Relaxed structures: Au2In

In Au2In, every Au atom was replaced by Ni, Cu or Ag. Each began in the structure of Au2In, and the atoms and the lattice relaxed within its symmetry.

Au2In (P63/mmc), unstable to distortion according to a learned potential, relaxed in PBEsol (SIESTA):
{"group": "P6_3/mmc", "cell": {"a": 4.782, "c": 5.722}, "sites": [["Au", "2a", 0, 0, 0], ["Au", "2d", "1/3", "2/3", 0.75], ["In", "2c", "1/3", "2/3", 0.25]]}

Ni2In (P63/mmc), unstable to distortion according to a learned potential, relaxed in PBEsol (SIESTA):
{"group": "P6_3/mmc", "cell": {"a": 4.281, "c": 5.199}, "sites": [["In", "2c", "1/3", "2/3", 0.25], ["Ni", "2a", 0, 0, 0], ["Ni", "2d", "1/3", "2/3", 0.75]]}

Cu2In (P63/mmc), unstable to distortion according to a learned potential, relaxed in PBEsol (SIESTA):
{"group": "P6_3/mmc", "cell": {"a": 4.415, "c": 5.299}, "sites": [["Cu", "2a", 0, 0, 0], ["Cu", "2d", "1/3", "2/3", 0.75], ["In", "2c", "1/3", "2/3", 0.25]]}

Ag2In (P63/mmc), unstable to distortion according to a learned potential, relaxed in PBEsol (SIESTA):
{"group": "P6_3/mmc", "cell": {"a": 4.757, "c": 5.75}, "sites": [["Ag", "2a", 0, 0, 0], ["Ag", "2d", "1/3", "2/3", 0.75], ["In", "2c", "1/3", "2/3", 0.25]]}

Cu2In (P63/mmc), held on the lattice of Au2In, relaxed in PBEsol (SIESTA):
{"group": "P6_3/mmc", "cell": {"a": 4.783, "c": 5.723}, "sites": [["Cu", "2a", 0, 0, 0], ["Cu", "2d", "1/3", "2/3", 0.75], ["In", "2c", "1/3", "2/3", 0.25]]}
